HoCrAs (Pnma)

The starting structure is that of TmRuSi (Pnma), with Tm replaced by Ho, Ru replaced by Cr, and Si replaced by As.

VASP relaxed the atoms and the lattice in PBE, with PBE PAW potentials (Cr_pv, As, Ho_3), a 520 eV cutoff, Gaussian smearing of 0.1 eV and 4×7×3 k-points along the computed cell's own vectors. The spins are collinear and spin–orbit coupling is left out, so no moment has an orbital part. An atom's moment is the part within a sphere round it, so the atoms' moments needn't add up to the cell's. In a test, such moments on V to Ni lay typically 0.2 to 0.4 μB from measured ordered moments. In a test, a search of spin orders like the one below ended with antiparallel spins for three in four known antiferromagnets, and with parallel ones for seven in eight ferromagnets.

Computing times, on virtual CPUs of a shared Intel Xeon server
Method | k-points | Work | Runs | Total CPU time
PBE (VASP) | 4×7×3 | 1 cell of 12 atoms, relaxed | 12 | 6.3 h
A total includes any relaxation, mostly from another method's geometry, and further runs for band edges, spin states, other properties or references, whose cells and meshes can differ.

The 4f electrons of Ho are frozen in the core, as in Ho³⁺, so no computed moment includes theirs. By Hund's rules the free ion has 10 μB, from spin and orbit together, and a crystal's field can lower that. The PBE formation energy is against the pure elements, each relaxed by the same method, and has no fitted corrections. In a test on known compounds, such values lay typically 0.05 eV per atom from measured enthalpies, and over 0.18 in one case of ten. It doesn't show whether the crystal is stable against other compounds.

The crystal is orthorhombic (Pnma). Its 12-atom cell in extended XYZ format, in Å:
12
Lattice="6.9516 0 0 0 3.9879 0 0 0 8.15" pbc="T T T"
Cr 6.147 2.991 4.448
Cr 0.805 0.997 3.702
Cr 2.671 2.991 7.777
Cr 4.281 0.997 0.373
As 1.807 0.997 1.106
As 5.145 2.991 7.044
As 5.283 0.997 2.969
As 1.669 2.991 5.181
Ho 0.25 0.997 6.736
Ho 6.701 2.991 1.414
Ho 3.726 0.997 5.489
Ho 3.225 2.991 2.661

Spin moments in μB, without the 4f electrons of Ho, in the same order of atoms:
PBE: 2.77 −2.77 2.77 −2.77 0.01 −0.01 0.01 −0.01 −0.04 0.04 −0.04 0.04

Property | Method and value
Net spin moment of the 12-atom cell, without the 4f electrons of Ho | PBE gives 0.00 μB
Formation energy | PBE gives −0.665 eV/atom
Volume | PBE gives 18.83 Å³ per atom

In PBE the state given has antiparallel spins that cancel, and no gap or one of under 0.1 eV. Its spins started with sizes of 3 μB on Cr. The crystal was first relaxed from a start with parallel spins, and two other patterns of signs were then tried at that geometry. The lower lay 189 meV per atom of Cr below the first state, so it was relaxed in its turn and is the one given. The first had parallel spins, with a net moment of 9.03 μB for this cell. An order that wasn't tried may lie lower. The relaxation kept the symmetry of the atoms and their starting spins. Any distortions of under 0.02 Å were then averaged out.